Relaxed structures: ZrTiO4

Shear strain was applied to ZrTiO4 between [001] and [010]. The strain is the decrease of the right angle between them, in hundredths of a radian. Indices refer to the conventional cell of the ordered crystal (Pc). Only the atoms relaxed in the strained cells.

ZrTiO4 (Pc), +1.8% shear strain between [001] and [010], relaxed in PBEsol (VASP):
12
Lattice="-0.5536 -0.005 -4.9191 0.0446 4.955 0 5.3405 0.0481 0.0001" pbc="T T T"
O 2.734 0.249 -4.687
O 0.098 4.733 -4.678
Zr 1.131 1.078 -3.504
Zr 3.828 3.91 -3.488
O 2.885 2.201 -2.793
O 0.214 2.768 -2.788
O 4.841 0.278 -2.182
O 2.203 4.717 -2.195
Ti 3.609 1.43 -1.201
Ti 0.944 3.602 -1.216
O 1.912 2.274 -0.392
O 4.59 2.749 -0.39

ZrTiO4 (Pc), +3.6% shear strain between [001] and [010], relaxed in PBEsol (VASP):
12
Lattice="-0.5536 -0.01 -4.9191 0.0892 4.955 0 5.3405 0.0962 0.0001" pbc="T T T"
O 2.738 0.273 -4.693
O 0.136 4.735 -4.674
Zr 1.138 1.083 -3.515
Zr 3.863 3.938 -3.482
O 2.909 2.222 -2.793
O 0.237 2.763 -2.784
O 4.844 0.31 -2.177
O 2.24 4.727 -2.201
Ti 3.629 1.48 -1.193
Ti 0.971 3.628 -1.224
O 1.934 2.297 -0.39
O 4.618 2.792 -0.387

ZrTiO4 (Pc), +5.4% shear strain between [001] and [010], relaxed in PBEsol (VASP):
12
Lattice="-0.5536 -0.0149 -4.9191 0.1337 4.955 0 5.3405 0.1442 0.0001" pbc="T T T"
O 2.741 0.297 -4.699
O 0.174 4.738 -4.672
Zr 1.144 1.087 -3.528
Zr 3.897 3.966 -3.478
O 2.934 2.244 -2.792
O 0.262 2.757 -2.777
O 4.844 0.342 -2.173
O 2.274 4.739 -2.209
Ti 3.649 1.53 -1.185
Ti 0.999 3.653 -1.233
O 1.957 2.321 -0.387
O 4.649 2.833 -0.383
